Tetragonal Y4HfRu from first principles

Y4HfRu was built from Sc4HfRu (P4/mmm) by replacing Sc by Y.

How was it computed?
Our DFT code relaxed the cell in r2SCAN, with our DFT code's soft PAW datasets, plane waves to 500 eV, Gaussian smearing of 0.1 eV. A copy was also relaxed with the hybrid HSE06 (our DFT code).

Computing times, on virtual CPUs of a shared AMD EPYC server
Method | k-points | One run
r2SCAN (our DFT code) | 12×12×3 | 48 s on 1 CPU
r2SCAN+rVV10 (our DFT code) | 12×12×3 | 30 s on 1 CPU
TM (VASP) | 12×12×3 | not given
HSE06 (our DFT code) | 10×10×3 | 38 s on 6 CPUs
PBEsol+DMFT (w2dynamics) | 10×10×2 | not given
One run is the wall time to compute the 6-atom cell from scratch, at fixed geometry with those k-points, plus any analysis of its bands, orbitals and charges, which differs between methods. DMFT's k-points and times are for primitive cells, which can have fewer atoms, and one run covers its bands and all the iterations of its loop.

A machine-learned potential finds that this structure, once disturbed, distorts and gains at least 7 meV per atom. The plasma energy is the unscreened one, from the bands' slopes on the Fermi surface, which was sampled on a fine grid of its own, and not on the k-mesh. It is not the plasmon's energy, which is shifted by transitions between bands. Among metals that have been measured, Drude fits to optical data mostly come within 10% of such values for simple and noble metals. They are up to about 40% lower for transition metals and their compounds, and lower still for strongly correlated ones. The mean over directions is a root mean square. Spin-orbit coupling can matter with Hf: in tests on metals with 5d elements, it lowered the plasma energy by 5% typically and 17% at most. The product ρλ of resistivity and mean free path follows from the Fermi surface alone, which was sampled on a fine grid of its own, and not on the k-mesh. It assumes one mean free path λ for all electrons, and gives neither ρ nor λ by itself. The smaller it is, the less resistivity a thin film's or wire's surfaces add. As a guide to real films it is rough: among metals that have been measured, fits to resistivity against thickness match it for some, and are larger for most, at times tenfold. The mean over directions is a harmonic one. Spin-orbit coupling can matter with Hf: in tests on W and Pt, it raised ρλ by 10 to 25%. HSE06 tends to make a metal's bands too wide and its moments too large, so a GGA is often nearer to measurement.

What does the calculation predict?
Method | Formation energy (eV/atom) | Volume per atom (Å³) | Drude plasma energy (mean over directions), in eV | Resistivity times mean free path, ρλ (mean over directions), in 10⁻¹⁶ Ω m²
r2SCAN | −0.093 | 27.35 | 2.88 | 18.8
HSE06 | −0.138 | 27.53 | n/a | n/a

It has no band gap in r2SCAN. It has none in HSE06 either. LDA in the program VASP disagrees on the volume per atom, giving 24.85 Å³. Dynamical mean-field theory (PBEsol+DMFT in w2dynamics; U = 4.7 eV and J = 0.62 eV on Ru d) describes the paramagnet at 600 K. Such results depend on U and J. The paramagnet is a Fermi liquid. It has a mass enhancement of 1.0 and no large unscreened d moment.

What is known of its stability?
At 0 K, PBEsol in our DFT code finds no imaginary vibration at the zone centre.

Where are the atoms?
data_Y4HfRu
_symmetry_space_group_name_H-M 'P4/mmm'
_symmetry_Int_Tables_number 123
_cell_length_a 3.386
_cell_length_b 3.386
_cell_length_c 14.314
_cell_angle_alpha 90
_cell_angle_beta 90
_cell_angle_gamma 90
loop_
_atom_site_label
_atom_site_fract_x
_atom_site_fract_y
_atom_site_fract_z
Y1 0 0 0.3848
Y2 0.5 0.5 0.1605
Ru1 0.5 0.5 0.5
Hf1 0 0 0